Relaxed structures: HgZnSeTe

In HgZnSeTe, every Zn atom was replaced by Mg, Cd or Pb. Each began in the structure of HgZnSeTe, and the atoms and the lattice relaxed within its symmetry.

HgZnSeTe (R3m), relaxed in PBEsol (VASP):
{"group": "R3m", "cell": {"a": 4.32, "c": 21.047}, "sites": [["Hg", "3a", 0, 0, 0.0027], ["Se", "3a", 0, 0, 0.3808], ["Te", "3a", 0, 0, 0.8701], ["Zn", "3a", 0, 0, 0.4964]]}

HgZnSeTe (R3m), relaxed in LDA (GPAW):
{"group": "R3m", "cell": {"a": 4.26, "c": 20.782}, "sites": [["Hg", "3a", 0, 0, 0.0024], ["Se", "3a", 0, 0, 0.3812], ["Te", "3a", 0, 0, 0.8698], ["Zn", "3a", 0, 0, 0.4966]]}

HgMgSeTe (R3m), relaxed in PBEsol (VASP):
{"group": "R3m", "cell": {"a": 4.453, "c": 21.559}, "sites": [["Hg", "3a", 0, 0, 0.9956], ["Mg", "3a", 0, 0, 0.5048], ["Se", "3a", 0, 0, 0.6238], ["Te", "3a", 0, 0, 0.1258]]}

HgMgSeTe (R3m), relaxed in LDA (GPAW):
{"group": "R3m", "cell": {"a": 4.397, "c": 21.303}, "sites": [["Hg", "3a", 0, 0, 0.0042], ["Mg", "3a", 0, 0, 0.4953], ["Se", "3a", 0, 0, 0.3762], ["Te", "3a", 0, 0, 0.8743]]}

HgCdSeTe (R3m), relaxed in PBEsol (VASP):
{"group": "R3m", "cell": {"a": 4.472, "c": 21.839}, "sites": [["Cd", "3a", 0, 0, 0.4953], ["Hg", "3a", 0, 0, 0.0044], ["Se", "3a", 0, 0, 0.3748], ["Te", "3a", 0, 0, 0.8756]]}

HgCdSeTe (R3m), relaxed in LDA (GPAW):
{"group": "R3m", "cell": {"a": 4.409, "c": 21.522}, "sites": [["Cd", "3a", 0, 0, 0.4955], ["Hg", "3a", 0, 0, 0.0041], ["Se", "3a", 0, 0, 0.3751], ["Te", "3a", 0, 0, 0.8752]]}

HgPbSeTe (R3m), unstable to distortion according to a learned potential, relaxed in PBEsol (VASP):
{"group": "R3m", "cell": {"a": 4.399, "c": 25.792}, "sites": [["Hg", "3a", 0, 0, 0.0031], ["Pb", "3a", 0, 0, 0.4922], ["Se", "3a", 0, 0, 0.3655], ["Te", "3a", 0, 0, 0.8893]]}

HgPbSeTe (R3m), unstable to distortion according to a learned potential, relaxed in LDA (GPAW):
{"group": "R3m", "cell": {"a": 4.338, "c": 25.431}, "sites": [["Hg", "3a", 0, 0, 0.0027], ["Pb", "3a", 0, 0, 0.4919], ["Se", "3a", 0, 0, 0.3659], ["Te", "3a", 0, 0, 0.8895]]}

HgCdSeTe (R3m), held on the lattice of HgZnSeTe, relaxed in PBEsol (VASP):
{"group": "R3m", "cell": {"a": 4.32, "c": 21.047}, "sites": [["Cd", "3a", 0, 0, 0.4949], ["Hg", "3a", 0, 0, 0.0052], ["Se", "3a", 0, 0, 0.374], ["Te", "3a", 0, 0, 0.8759]]}

HgCdSeTe (R3m), held on the lattice of HgZnSeTe, relaxed in LDA (GPAW):
{"group": "R3m", "cell": {"a": 4.259, "c": 20.782}, "sites": [["Cd", "3a", 0, 0, 0.4952], ["Hg", "3a", 0, 0, 0.0048], ["Se", "3a", 0, 0, 0.3744], ["Te", "3a", 0, 0, 0.8756]]}

HgCdSeTe (R3m), held on the lattice of HgZnSeTe, relaxed in r2SCAN (VASP):
{"group": "R3m", "cell": {"a": 4.35, "c": 21.215}, "sites": [["Cd", "3a", 0, 0, 0.5051], ["Hg", "3a", 0, 0, 0.9949], ["Se", "3a", 0, 0, 0.6259], ["Te", "3a", 0, 0, 0.1241]]}
